Relaxed structures: GeO2

In GeO2, a fraction x of the O atoms was replaced by Se. Every composition used one cell of 12 atoms with 8 of these sites, and the atoms and the lattice relaxed.

Ge2SeO3 (P21), relaxed in PBEsol (VASP):
{"group": "P2_1", "cell": {"a": 5.058, "b": 7.346, "c": 5.847, "beta": 91.11}, "sites": [["Ge", "2a", 0.1774, 0.4895, 0.848], ["Ge", "2a", 0.3243, 0.7404, 0.2786], ["O", "2a", 0.1612, 0.9278, 0.1463], ["O", "2a", 0.2535, 0.5333, 0.1407], ["O", "2a", 0.3358, 0.2879, 0.7643], ["Se", "2a", 0.2378, 0.7711, 0.6673]]}

Ge2SeO3 (P21), relaxed in r2SCAN (VASP):
{"group": "P2_1", "cell": {"a": 5.047, "b": 7.349, "c": 5.893, "beta": 90.85}, "sites": [["Ge", "2a", 0.1751, 0.4895, 0.8467], ["Ge", "2a", 0.3261, 0.7399, 0.2761], ["O", "2a", 0.1634, 0.9298, 0.1534], ["O", "2a", 0.2475, 0.5373, 0.1352], ["O", "2a", 0.3351, 0.287, 0.7707], ["Se", "2a", 0.2478, 0.7665, 0.6627]]}

Ge4Se5O3 (P1), relaxed in PBEsol (VASP):
12
Lattice="6.0962 0.1431 0.26 0.1396 5.9445 0.1128 0.3876 0.1485 7.4962" pbc="T T T"
O 1.883 5.391 0.488
Ge 2.068 4.468 1.99
Se 1.391 2.196 2.093
Se 4.344 3.926 2.471
O 1.125 5.246 3.274
Ge 5.517 5.246 4.078
O 5.043 1.034 4.174
Se 2.152 1.86 5.407
Ge 4.518 1.927 5.632
Se 5.331 4.106 6.152
Ge 1.404 1.21 7.531
Se 5.159 0.882 7.673

Ge4Se5O3 (P1), relaxed in r2SCAN (VASP):
12
Lattice="6.0898 0.1585 0.2732 0.1572 5.9493 0.0498 0.3937 0.0648 7.7777" pbc="T T T"
O 1.726 5.29 0.522
Ge 2.046 4.419 2.024
Se 1.542 2.108 2.079
Se 4.377 4.119 2.413
O 1.113 5.116 3.349
Ge 5.496 5.26 4.154
O 5.133 1.048 4.419
Se 2.2 1.592 5.677
Ge 4.543 1.907 5.862
Se 5.279 4.122 6.21
Ge 1.428 1.07 7.828
Se 5.159 1.016 7.955

Ge4Se7O (P1), relaxed in PBEsol (VASP):
12
Lattice="6.0678 0.0696 0.0409 0.0694 6.0776 -0.2063 0.0595 -0.2943 8.3512" pbc="T T T"
Ge 0.983 0.991 -0.026
Ge 2.15 4.106 1.893
Se 4.53 4.479 1.92
Se 1.694 1.774 2.093
Se 1.498 5.141 3.912
Ge 5.167 5.098 4.092
O 4.654 0.741 4.657
Ge 4.101 1.648 6.079
Se 4.56 3.999 6.108
Se 1.685 1.604 6.226
Se 1.48 4.421 8.078
Se 4.707 0.967 8.257

Ge4Se7O (P1), relaxed in r2SCAN (VASP):
12
Lattice="6.1681 0.0936 0.0369 0.0939 6.1474 -0.2001 0.0526 -0.283 8.5229" pbc="T T T"
Ge 2.156 4.204 1.952
Se 4.523 4.594 2.018
Se 1.713 1.869 2.067
Se 1.445 5.145 3.98
Ge 5.225 5.131 4.183
O 4.725 0.691 4.819
Ge 4.194 1.646 6.21
Se 4.667 3.989 6.174
Se 1.794 1.628 6.373
Se 1.547 4.577 8.312
Se 4.876 1.07 8.387
Ge 1.101 0.78 8.468
